Relaxed structures: TiMoS2Te2

In TiMoS2Te2, one Te atom in 8 was replaced by P, As or Sb. All runs used one cell of 24 atoms, in which the atoms and the lattice relaxed.

P substituting for Te in TiMoS2Te2 (P-6m2), 1 in 8, spin-polarized, relaxed in PBE+D3(BJ) (VASP):
{"group": "P3m1", "cell": {"a": 6.741, "c": 12.428}, "sites": [["Mo", "1c", "2/3", "1/3", 0.0054], ["Mo", "3d", 0.1614, 0.3229, 0.0055], ["P", "1a", 0, 0, 0.1224], ["S", "1c", "2/3", "1/3", 0.3804], ["S", "1c", "2/3", "1/3", 0.6177], ["S", "3d", 0.166, 0.3321, 0.379], ["S", "3d", 0.1665, 0.3331, 0.6174], ["Te", "1a", 0, 0, 0.8472], ["Te", "3d", 0.0016, 0.5008, 0.1552], ["Te", "3d", 0.5004, 0.0009, 0.8538], ["Ti", "1a", 0, 0, 0.4958], ["Ti", "3d", 0.001, 0.5005, 0.4995]]}

As substituting for Te in TiMoS2Te2 (P-6m2), 1 in 8, spin-polarized, relaxed in PBE+D3(BJ) (VASP):
{"group": "P3m1", "cell": {"a": 6.744, "c": 12.417}, "sites": [["As", "1a", 0, 0, 0.1413], ["Mo", "1c", "2/3", "1/3", 0.0035], ["Mo", "3d", 0.1611, 0.3222, 0.0036], ["S", "1c", "2/3", "1/3", 0.3798], ["S", "1c", "2/3", "1/3", 0.6173], ["S", "3d", 0.1659, 0.3319, 0.379], ["S", "3d", 0.1667, 0.3335, 0.6173], ["Te", "1a", 0, 0, 0.8467], ["Te", "3d", 0.0002, 0.5001, 0.8527], ["Te", "3d", 0.0014, 0.5007, 0.1534], ["Ti", "1a", 0, 0, 0.4978], ["Ti", "3d", 0.0008, 0.5004, 0.4986]]}

Sb substituting for Te in TiMoS2Te2 (P-6m2), 1 in 8, spin-polarized, relaxed in PBE+D3(BJ) (VASP):
{"group": "P3m1", "cell": {"a": 6.762, "c": 12.451}, "sites": [["Mo", "1c", "2/3", "1/3", 0.0006], ["Mo", "3d", 0.1617, 0.3234, 0.0002], ["S", "1c", "2/3", "1/3", 0.3794], ["S", "1c", "2/3", "1/3", 0.6167], ["S", "3d", 0.1657, 0.3315, 0.3804], ["S", "3d", 0.1673, 0.3346, 0.6172], ["Sb", "1a", 0, 0, 0.1652], ["Te", "1a", 0, 0, 0.8463], ["Te", "3d", 0.002, 0.501, 0.851], ["Te", "3d", 0.5003, 0.0005, 0.1499], ["Ti", "1a", 0, 0, 0.5026], ["Ti", "3d", 0.5, 0.0001, 0.4978]]}
